Relaxed structures: Ba3SrZr2O8

In Ba3SrZr2O8, every Zr atom was replaced by Ti, Sn or Hf. Each began in the structure of Ba3SrZr2O8, and the atoms and the lattice relaxed within its symmetry.

Ba3SrTi2O8 (Amm2), relaxed in PBEsol (VASP):
{"group": "Amm2", "cell": {"a": 5.594, "b": 5.594, "c": 13.054}, "sites": [["Ba", "2a", 0, 0, 0.354], ["Ba", "2a", 0, 0, 0.6465], ["Ba", "2b", 0.5, 0, 0.853], ["O", "2a", 0, 0, 0.1521], ["O", "2a", 0, 0, 0.8513], ["O", "2b", 0.5, 0, 0.3454], ["O", "2b", 0.5, 0, 0.6505], ["O", "8f", 0.2523, 0.2484, 0.0018], ["Sr", "2b", 0.5, 0, 0.1387], ["Ti", "2a", 0, 0, 0.0012], ["Ti", "2b", 0.5, 0, 0.5001]]}

Ba3SrHf2O8 (Amm2), relaxed in PBEsol (VASP):
{"group": "Amm2", "cell": {"a": 5.827, "b": 5.827, "c": 13.169}, "sites": [["Ba", "2a", 0, 0, 0.3517], ["Ba", "2a", 0, 0, 0.6482], ["Ba", "2b", 0.5, 0, 0.851], ["Hf", "2a", 0, 0, 0.0012], ["Hf", "2b", 0.5, 0, 0.4993], ["O", "2a", 0, 0, 0.1591], ["O", "2a", 0, 0, 0.8433], ["O", "2b", 0.5, 0, 0.3379], ["O", "2b", 0.5, 0, 0.6571], ["O", "8f", 0.2524, 0.2479, 0.0019], ["Sr", "2b", 0.5, 0, 0.1435]]}

Ba3SrTi2O8 (Amm2), held on the lattice of Ba3SrZr2O8, relaxed in r2SCAN (VASP):
{"group": "Amm2", "cell": {"a": 5.911, "b": 5.91, "c": 13.301}, "sites": [["Ba", "2a", 0, 0, 0.3574], ["Ba", "2a", 0, 0, 0.6423], ["Ba", "2b", 0.5, 0, 0.1438], ["O", "2a", 0, 0, 0.1449], ["O", "2a", 0, 0, 0.8518], ["O", "2b", 0.5, 0, 0.3531], ["O", "2b", 0.5, 0, 0.6476], ["O", "8f", 0.2525, 0.2477, 0.9979], ["Sr", "2b", 0.5, 0, 0.8694], ["Ti", "2a", 0, 0, 0.9985], ["Ti", "2b", 0.5, 0, 0.4996]]}

Ba3SrTi2O8 (Amm2), held on the lattice of Ba3SrZr2O8, relaxed in PBEsol (VASP):
{"group": "Amm2", "cell": {"a": 5.88, "b": 5.88, "c": 13.165}, "sites": [["Ba", "2a", 0, 0, 0.358], ["Ba", "2a", 0, 0, 0.6422], ["Ba", "2b", 0.5, 0, 0.8566], ["O", "2a", 0, 0, 0.1492], ["O", "2a", 0, 0, 0.8538], ["O", "2b", 0.5, 0, 0.3512], ["O", "2b", 0.5, 0, 0.648], ["O", "8f", 0.2523, 0.2478, 0.002], ["Sr", "2b", 0.5, 0, 0.1315], ["Ti", "2a", 0, 0, 0.0014], ["Ti", "2b", 0.5, 0, 0.5003]]}
